Relaxed structures: NiO

A uniaxial stress strained NiO along [11-20]. Positive strain is tensile. The atoms and the rest of the lattice relaxed, so that the only stress is the imposed one.

NiO (R-3m), +1.5% uniaxial strain along [11-20], spin-polarized, relaxed in PBEsol (VASP):
{"group": "C2/m", "cell": {"a": 4.998, "b": 2.967, "c": 2.878, "beta": 124.66}, "sites": [["Ni", "2a", 0, 0, 0], ["O", "2d", 0, 0.5, 0.5]]}

NiO (R-3m), +3% uniaxial strain along [11-20], spin-polarized, relaxed in PBEsol (VASP):
{"group": "C2/m", "cell": {"a": 4.975, "b": 3.01, "c": 2.853, "beta": 124.5}, "sites": [["Ni", "2a", 0, 0, 0], ["O", "2d", 0, 0.5, 0.5]]}

NiO (R-3m), +3% uniaxial strain along [11-20], other dimensions held, spin-polarized, relaxed in PBEsol (VASP):
{"group": "C2/m", "cell": {"a": 5.019, "b": 3.01, "c": 2.904, "beta": 124.83}, "sites": [["Ni", "2a", 0, 0, 0], ["O", "2d", 0, 0.5, 0.5]]}
